Relaxed structures: SnPt2S2Se4

In SnPt2S2Se4, every Pt atom was replaced by Ti, Mo or Hf. Each began in the structure of SnPt2S2Se4, and the atoms and the lattice relaxed within its symmetry.

SnPt2S2Se4 (P3m1), relaxed in r2SCAN+rVV10 (VASP):
{"group": "P3m1", "cell": {"a": 3.704, "c": 16.674}, "sites": [["Pt", "1a", 0, 0, 0.3484], ["Pt", "1a", 0, 0, 0.6485], ["S", "1b", "1/3", "2/3", 0.0962], ["S", "1b", "1/3", "2/3", 0.4184], ["Se", "1b", "1/3", "2/3", 0.7279], ["Se", "1c", "2/3", "1/3", 0.2705], ["Se", "1c", "2/3", "1/3", 0.5703], ["Se", "1c", "2/3", "1/3", 0.9115], ["Sn", "1a", 0, 0, 0.0082]]}

SnTi2S2Se4 (P3m1), relaxed in r2SCAN+rVV10 (VASP):
{"group": "P3m1", "cell": {"a": 3.602, "c": 18.119}, "sites": [["S", "1b", "1/3", "2/3", 0.0885], ["S", "1b", "1/3", "2/3", 0.4123], ["Se", "1b", "1/3", "2/3", 0.7429], ["Se", "1c", "2/3", "1/3", 0.2564], ["Se", "1c", "2/3", "1/3", 0.5771], ["Se", "1c", "2/3", "1/3", 0.9152], ["Sn", "1a", 0, 0, 0.0061], ["Ti", "1a", 0, 0, 0.3415], ["Ti", "1a", 0, 0, 0.6599]]}

SnTi2S2Se4 (P3m1), relaxed in rev-vdW-DF2 (VASP):
{"group": "P3m1", "cell": {"a": 3.594, "c": 17.925}, "sites": [["S", "1b", "1/3", "2/3", 0.0913], ["S", "1b", "1/3", "2/3", 0.4139], ["Se", "1b", "1/3", "2/3", 0.7446], ["Se", "1c", "2/3", "1/3", 0.2546], ["Se", "1c", "2/3", "1/3", 0.575], ["Se", "1c", "2/3", "1/3", 0.9124], ["Sn", "1a", 0, 0, 0.0062], ["Ti", "1a", 0, 0, 0.3422], ["Ti", "1a", 0, 0, 0.6597]]}

SnMo2S2Se4 (P3m1), unstable to distortion according to a learned potential, relaxed in r2SCAN+rVV10 (VASP):
{"group": "P3m1", "cell": {"a": 3.488, "c": 18.318}, "sites": [["Mo", "1a", 0, 0, 0.3426], ["Mo", "1a", 0, 0, 0.6584], ["S", "1b", "1/3", "2/3", 0.0896], ["S", "1b", "1/3", "2/3", 0.4184], ["Se", "1b", "1/3", "2/3", 0.7454], ["Se", "1c", "2/3", "1/3", 0.2543], ["Se", "1c", "2/3", "1/3", 0.5714], ["Se", "1c", "2/3", "1/3", 0.9139], ["Sn", "1a", 0, 0, 0.006]]}

SnMo2S2Se4 (P3m1), unstable to distortion according to a learned potential, relaxed in rev-vdW-DF2 (VASP):
{"group": "P3m1", "cell": {"a": 3.484, "c": 18.096}, "sites": [["Mo", "1a", 0, 0, 0.3425], ["Mo", "1a", 0, 0, 0.6586], ["S", "1b", "1/3", "2/3", 0.0925], ["S", "1b", "1/3", "2/3", 0.42], ["Se", "1b", "1/3", "2/3", 0.7479], ["Se", "1c", "2/3", "1/3", 0.2521], ["Se", "1c", "2/3", "1/3", 0.5695], ["Se", "1c", "2/3", "1/3", 0.9108], ["Sn", "1a", 0, 0, 0.006]]}

SnHf2S2Se4 (P3m1), relaxed in r2SCAN+rVV10 (VASP):
{"group": "P3m1", "cell": {"a": 3.727, "c": 18.353}, "sites": [["Hf", "1a", 0, 0, 0.337], ["Hf", "1a", 0, 0, 0.6632], ["S", "1b", "1/3", "2/3", 0.0856], ["S", "1b", "1/3", "2/3", 0.4114], ["Se", "1b", "1/3", "2/3", 0.7486], ["Se", "1c", "2/3", "1/3", 0.2506], ["Se", "1c", "2/3", "1/3", 0.578], ["Se", "1c", "2/3", "1/3", 0.9191], ["Sn", "1a", 0, 0, 0.0065]]}

SnHf2S2Se4 (P3m1), relaxed in rev-vdW-DF2 (VASP):
{"group": "P3m1", "cell": {"a": 3.726, "c": 18.188}, "sites": [["Hf", "1a", 0, 0, 0.3371], ["Hf", "1a", 0, 0, 0.6632], ["S", "1b", "1/3", "2/3", 0.0881], ["S", "1b", "1/3", "2/3", 0.4127], ["Se", "1b", "1/3", "2/3", 0.7505], ["Se", "1c", "2/3", "1/3", 0.2486], ["Se", "1c", "2/3", "1/3", 0.5762], ["Se", "1c", "2/3", "1/3", 0.9168], ["Sn", "1a", 0, 0, 0.0067]]}

SnHf2S2Se4 (P3m1), held on the lattice of SnPt2S2Se4, relaxed in r2SCAN+rVV10 (VASP):
{"group": "P3m1", "cell": {"a": 3.704, "c": 16.671}, "sites": [["Hf", "1a", 0, 0, 0.3362], ["Hf", "1a", 0, 0, 0.6638], ["S", "1b", "1/3", "2/3", 0.0927], ["S", "1b", "1/3", "2/3", 0.4168], ["Se", "1b", "1/3", "2/3", 0.7566], ["Se", "1c", "2/3", "1/3", 0.2423], ["Se", "1c", "2/3", "1/3", 0.5715], ["Se", "1c", "2/3", "1/3", 0.9128], ["Sn", "1a", 0, 0, 0.0073]]}

SnHf2S2Se4 (P3m1), held on the lattice of SnPt2S2Se4, relaxed in rev-vdW-DF2 (VASP):
{"group": "P3m1", "cell": {"a": 3.745, "c": 15.982}, "sites": [["Hf", "1a", 0, 0, 0.3361], ["Hf", "1a", 0, 0, 0.664], ["S", "1b", "1/3", "2/3", 0.0965], ["S", "1b", "1/3", "2/3", 0.4181], ["Se", "1b", "1/3", "2/3", 0.76], ["Se", "1c", "2/3", "1/3", 0.2387], ["Se", "1c", "2/3", "1/3", 0.5689], ["Se", "1c", "2/3", "1/3", 0.9097], ["Sn", "1a", 0, 0, 0.0079]]}
